Relaxed structures: LiPb

Films of LiPb with (110) faces were cut to different thicknesses. Each has the bulk's composition, and bare surfaces. The in-plane lattice was held at the bulk's, and all atoms relaxed.

The (110) surface of LiPb (Pm-3m), 7.4 Å film, relaxed in PBEsol (VASP):
6
Lattice="3.5045 0 0 0 4.9561 0 0 0 17.956" pbc="T T F"
Pb 1.752 0 6.448
Li 0 2.478 6.515
Li 0 0 8.978
Pb 1.752 2.478 8.978
Li 0 2.478 11.441
Pb 1.752 0 11.508

The (110) surface of LiPb (Pm-3m), 9.9 Å film, relaxed in PBEsol (VASP):
8
Lattice="3.5045 0 0 0 4.9561 0 0 0 20.434" pbc="T T F"
Li 0 2.478 6.355
Pb 1.752 0 6.598
Pb 1.752 2.478 8.772
Li 0 0 9.154
Li 0 2.478 11.28
Pb 1.752 0 11.662
Pb 1.752 2.478 13.836
Li 0 0 14.079

The (110) surface of LiPb (Pm-3m), 12.4 Å film, relaxed in PBEsol (VASP):
10
Lattice="3.5045 0 0 0 4.9561 0 0 0 22.912" pbc="T T F"
Li 0 2.478 6.423
Pb 1.752 0 6.505
Pb 1.752 2.478 8.889
Li 0 0 9.02
Pb 1.752 0 11.456
Li 0 2.478 11.456
Li 0 0 13.892
Pb 1.752 2.478 14.023
Pb 1.752 0 16.407
Li 0 2.478 16.489

The (110) surface of LiPb (Pm-3m), 14.9 Å film, relaxed in PBEsol (VASP):
12
Lattice="3.5045 0 0 0 4.9561 0 0 0 25.39" pbc="T T F"
Li 0 2.478 6.36
Pb 1.752 0 6.569
Pb 1.752 2.478 8.791
Li 0 0 9.123
Li 0 2.478 11.275
Pb 1.752 0 11.617
Pb 1.752 2.478 13.773
Li 0 0 14.115
Li 0 2.478 16.267
Pb 1.752 0 16.599
Pb 1.752 2.478 18.821
Li 0 0 19.03
